Hf2NbTiO8 (P-42m)

This crystal was modelled from Hf2ZrTiO8 (P222; itself made from HfO2 by substitution) by replacing Zr by Nb. The last PBE run on this cell left a force of 0.17 eV/Å and a stress of 1.2 GPa, so it isn't at rest in the electronic state that this run found.

Quantum ESPRESSO relaxed the cell in PBE, with GBRV 1.5 ultrasoft PBE pseudopotentials, cutoffs of 45 Ry for the orbitals and 360 Ry for the density, and Gaussian smearing of 0.1 eV. A copy was also relaxed with the machine-learned potential MACE-MPA-0.

Computing times, on virtual CPUs of a shared server
Method | k-points | One run
PBE (Quantum ESPRESSO) | 6×6×6 | 3.3 min on 8 CPUs
r2SCAN+rVV10 (VASP) | 6×6×6 | not given
MACE-MPA-0 | n/a | under 1 s on 1 CPU
One run is the wall time to compute the 12-atom cell from scratch, at fixed geometry with those k-points, plus any analysis of its bands, orbitals and charges, which differs between methods.

PBE often misses the gap of magnetic compounds like this one. The spins were started parallel, and another order may lie lower. A review of the runs doubts the formation energy from PBE (Quantum ESPRESSO) and r2SCAN+rVV10 (VASP), as the run may have ended in a false, metastable or unconverged electronic or spin state.

{"space_group": "P-42m (No. 111)", "abc_angstrom": [5.096, 5.096, 5.017], "angles": [90, 90, 90], "sites": [["O", "4n", 0.3026, 0.3026, 0.2832], ["O", "4n", 0.2027, 0.2027, 0.7679], ["Ti", "1a", 0, 0, 0], ["Nb", "1d", 0.5, 0.5, 0], ["Hf", "2f", 0, 0.5, 0.5]]}

Property | PBE | MACE-MPA-0
Formation energy (eV/atom) | −3.079 | −3.284
Volume per atom (Å³) | 10.86 | 10.84

It has no band gap in PBE, and the states at the Fermi level are mainly Nb d and Ti d.

At 0 K, MACE-MPA-0 finds it unstable against strain.